Relaxed structures: Pt4GaSn

Films of Pt4GaSn with (101) faces were cut to different thicknesses. Each has the bulk's composition, and bare surfaces. The in-plane lattice was held at the bulk's, and all atoms relaxed.

The (101) surface of Pt4GaSn (P4/mmm), 3.4 Å film, relaxed in r2SCAN:
6
Lattice="7.899 0 0 0 3.9687 0 0 0 14.8367" pbc="T T F"
Pt 0.835 0 6.111
Pt 7.216 1.984 6.953
Ga 5.929 0 7.418
Sn 1.98 1.984 7.418
Pt 4.643 1.984 7.884
Pt 3.124 0 8.726

The (101) surface of Pt4GaSn (P4/mmm), 3.4 Å film, relaxed in PBEsol:
6
Lattice="7.893 0 0 0 3.9414 0 0 0 14.8367" pbc="T T F"
Pt 0.816 0 6.124
Pt 7.208 1.971 6.95
Ga 5.925 0 7.418
Sn 1.978 1.971 7.418
Pt 4.642 1.971 7.887
Pt 3.14 0 8.713

The (101) surface of Pt4GaSn (P4/mmm), 6.8 Å film, relaxed in r2SCAN:
12
Lattice="7.899 0 0 0 3.9687 0 0 0 18.2515" pbc="T T F"
Sn 2.731 1.984 6.733
Ga 6.71 0 7.168
Pt 5.279 1.984 7.31
Pt 1.252 0 7.664
Pt 3.826 0 8.457
Pt 7.615 1.984 8.664
Pt 2.274 1.984 9.588
Pt 6.063 0 9.794
Pt 0.737 0 10.587
Pt 4.61 1.984 10.942
Ga 3.179 0 11.084
Sn 7.158 1.984 11.519

The (101) surface of Pt4GaSn (P4/mmm), 6.8 Å film, relaxed in PBEsol:
12
Lattice="7.893 0 0 0 3.9414 0 0 0 18.2515" pbc="T T F"
Sn 2.772 1.971 6.74
Ga 6.719 0 7.084
Pt 5.279 1.971 7.511
Pt 1.261 0 7.672
Pt 3.776 0 8.555
Pt 7.654 1.971 8.648
Pt 2.227 1.971 9.604
Pt 6.105 0 9.697
Pt 0.727 0 10.58
Pt 4.602 1.971 10.74
Ga 3.162 0 11.168
Sn 7.109 1.971 11.512

The (101) surface of Pt4GaSn (P4/mmm), 10.2 Å film, relaxed in r2SCAN:
18
Lattice="7.899 0 0 0 3.9687 0 0 0 21.6662" pbc="T T F"
Pt 0.592 0 6.688
Pt 4.764 1.984 6.815
Sn 2.163 1.984 7.302
Ga 6.085 0 7.353
Pt 7.402 1.984 8.226
Pt 3.646 0 8.355
Pt 6.324 0 9.923
Pt 2.577 1.984 10.017
Ga 3.959 0 10.833
Sn 0.01 1.984 10.833
Pt 5.341 1.984 11.65
Pt 1.594 0 11.744
Pt 4.272 0 13.311
Pt 0.517 1.984 13.441
Ga 1.834 0 14.313
Sn 5.755 1.984 14.364
Pt 3.154 1.984 14.851
Pt 7.327 0 14.978

The (101) surface of Pt4GaSn (P4/mmm), 10.2 Å film, relaxed in PBEsol:
18
Lattice="7.893 0 0 0 3.9414 0 0 0 21.6662" pbc="T T F"
Pt 0.582 0 6.711
Pt 4.739 1.971 6.843
Ga 6.073 0 7.342
Sn 2.147 1.971 7.333
Pt 7.384 1.971 8.233
Pt 3.642 0 8.37
Pt 6.31 0 9.911
Pt 2.572 1.971 10.03
Ga 3.956 0 10.833
Sn 0.01 1.971 10.833
Pt 5.341 1.971 11.636
Pt 1.603 0 11.755
Pt 4.27 0 13.296
Pt 0.529 1.971 13.433
Ga 1.84 0 14.324
Sn 5.766 1.971 14.333
Pt 3.173 1.971 14.824
Pt 7.331 0 14.955

The (101) surface of Pt4GaSn (P4/mmm), 13.7 Å film, relaxed in r2SCAN:
24
Lattice="7.899 0 0 0 3.9687 0 0 0 25.0809" pbc="T T F"
Sn 3.037 1.984 6.729
Pt 1.416 0 7.127
Ga 6.855 0 7.104
Pt 5.498 1.984 7.678
Pt 3.828 0 8.438
Pt 0.141 1.984 8.393
Pt 6.306 0 9.746
Pt 2.523 1.984 9.936
Ga 3.861 0 10.885
Sn 7.836 1.984 10.992
Pt 5.257 1.984 11.496
Pt 1.537 0 11.75
Pt 4.412 0 13.331
Pt 0.692 1.984 13.585
Sn 6.012 1.984 14.089
Ga 2.087 0 14.196
Pt 3.426 1.984 15.145
Pt 7.542 0 15.335
Pt 2.121 0 16.643
Pt 5.808 1.984 16.688
Pt 0.451 1.984 17.403
Pt 4.533 0 17.954
Ga 6.993 0 17.977
Sn 2.912 1.984 18.352

The (101) surface of Pt4GaSn (P4/mmm), 13.7 Å film, relaxed in PBEsol:
24
Lattice="7.893 0 0 0 3.9414 0 0 0 25.0809" pbc="T T F"
Sn 3.017 1.971 6.756
Ga 6.841 0 7.116
Pt 1.409 0 7.264
Pt 5.475 1.971 7.755
Pt 3.825 0 8.465
Pt 0.105 1.971 8.454
Pt 6.277 0 9.747
Pt 2.484 1.971 9.919
Ga 3.817 0 10.902
Sn 7.803 1.971 11.041
Pt 5.224 1.971 11.466
Pt 1.515 0 11.758
Pt 4.429 0 13.323
Pt 0.72 1.971 13.615
Sn 6.034 1.971 14.04
Ga 2.128 0 14.179
Pt 3.461 1.971 15.162
Pt 7.561 0 15.334
Pt 2.119 0 16.616
Pt 5.84 1.971 16.627
Pt 0.47 1.971 17.326
Pt 4.536 0 17.817
Ga 6.996 0 17.965
Sn 2.927 1.971 18.325
